Computed properties of Sc6Bi2SbTe3 (C2/m)

This crystal was built from Sc2BiSe (R-3m) by replacing 33.3% of the Bi by Sb in an ordered pattern, then replacing Se by Te.

Method
Our DFT code relaxed the cell in r2SCAN, with our DFT code's soft PAW datasets, plane waves to 500 eV, Gaussian smearing of 0.1 eV. That geometry also served for the hybrid HSE06 (our DFT code). A copy was also relaxed with PBEsol (our DFT code) and the machine-learned potential PET-OMat-S.

Computing times, on virtual CPUs of a shared AMD EPYC server
Method | k-points | One run
r2SCAN (our DFT code) | 5×5×5 | 95 s on 1 CPU
r2SCAN (VASP) | 5×5×5 | not given
PBEsol (our DFT code) | 5×5×5 | 64 s on 1 CPU
r2SCAN+SOC (our DFT code) | 5×5×5 | 80 s on 4 CPUs
HSE06 (our DFT code) | 5×5×5 | 66 s on 8 CPUs
HSE03 (our DFT code) | 5×5×5 | 64 s on 8 CPUs
PET-OMat-S | n/a | under 1 s on 1 CPU
One run is the wall time to compute the 12-atom cell from scratch, at fixed geometry with those k-points, plus any analysis of its bands, orbitals and charges, which differs between methods.

HSE06 tends to make a metal's bands too wide and its moments too large, so a GGA is often nearer to measurement. The density of states is a broadened average over interpolated bands, and can be 20% or more from the value at the Fermi level itself.

Structure
The crystal is monoclinic (C2/m). Its primitive cell in extended XYZ format, in Å:
12
Lattice="0.0002 7.2625 -0.0007 6.2899 3.6315 -0.0014 -2.0955 -1.2098 -6.8556" pbc="T T T"
Sc 4.242 2.449 -1.674
Sc -0.001 2.368 -1.665
Sc 2.051 6.077 -1.666
Sc 4.196 7.316 -5.193
Sc -0.047 -0.027 -5.183
Sc 2.144 3.607 -5.192
Te 4.181 4.865 -3.429
Te 0.014 4.819 -3.429
Te 2.097 1.211 -3.429
Sb 0 0 0
Bi 2.1 3.626 -0.001
Bi 4.19 7.268 -0.001

Properties
Property | r2SCAN | HSE06 | PBEsol | PET-OMat-S
Formation energy (eV/atom) | −1.140 | n/a | −1.010 | −0.938
Volume per atom (Å³) | 26.10 | n/a | 25.06 | 26.27
Bulk modulus (GPa) | n/a | n/a | n/a | 58
Density of states within 0.4 eV of E_F (states/eV per atom) | 0.58 | 0.46 | 0.55 | n/a

It has no band gap in r2SCAN, and the states at the Fermi level are mainly Sc d. It has none in HSE06 or HSE03 either.

Stability
At 0 K, PET-OMat-S finds no imaginary vibration at the zone centre.